Relaxed structures: GaBP2

The amount of Cd in GaBP2 was varied, by putting it in place of one Ga atom in cells of 28 and 16 atoms. In each cell the atoms and the lattice relaxed.

Cd substituting for Ga in GaBP2 (R3m), 14.3% Cd, relaxed in PBEsol (Quantum ESPRESSO):
{"group": "R3", "cell": {"a": 9.235, "c": 17.892}, "sites": [["B", "3a", 0, 0, 0.1421], ["B", "9b", 0.0486, 0.2405, 0.8101], ["B", "9b", 0.1429, 0.7144, 0.1386], ["Cd", "3a", 0, 0, 0.6325], ["Ga", "9b", 0.0491, 0.2402, 0.3082], ["Ga", "9b", 0.1452, 0.7184, 0.6405], ["P", "3a", 0, 0, 0.0315], ["P", "3a", 0, 0, 0.4997], ["P", "9b", 0.0485, 0.2431, 0.702], ["P", "9b", 0.0493, 0.2391, 0.1768], ["P", "9b", 0.1407, 0.7153, 0.0293], ["P", "9b", 0.1431, 0.7161, 0.5092]]}

Cd substituting for Ga in GaBP2 (R3m), 25% Cd, relaxed in PBEsol (Quantum ESPRESSO):
{"group": "R3m", "cell": {"a": 6.96, "c": 18.156}, "sites": [["B", "3a", 0, 0, 0.4989], ["B", "9b", 0.0025, 0.5012, 0.4979], ["Cd", "3a", 0, 0, 0.9885], ["Ga", "9b", 0.1672, 0.3343, 0.332], ["P", "3a", 0, 0, 0.3893], ["P", "3a", 0, 0, 0.8596], ["P", "9b", 0.0036, 0.5018, 0.3913], ["P", "9b", 0.167, 0.334, 0.2]]}
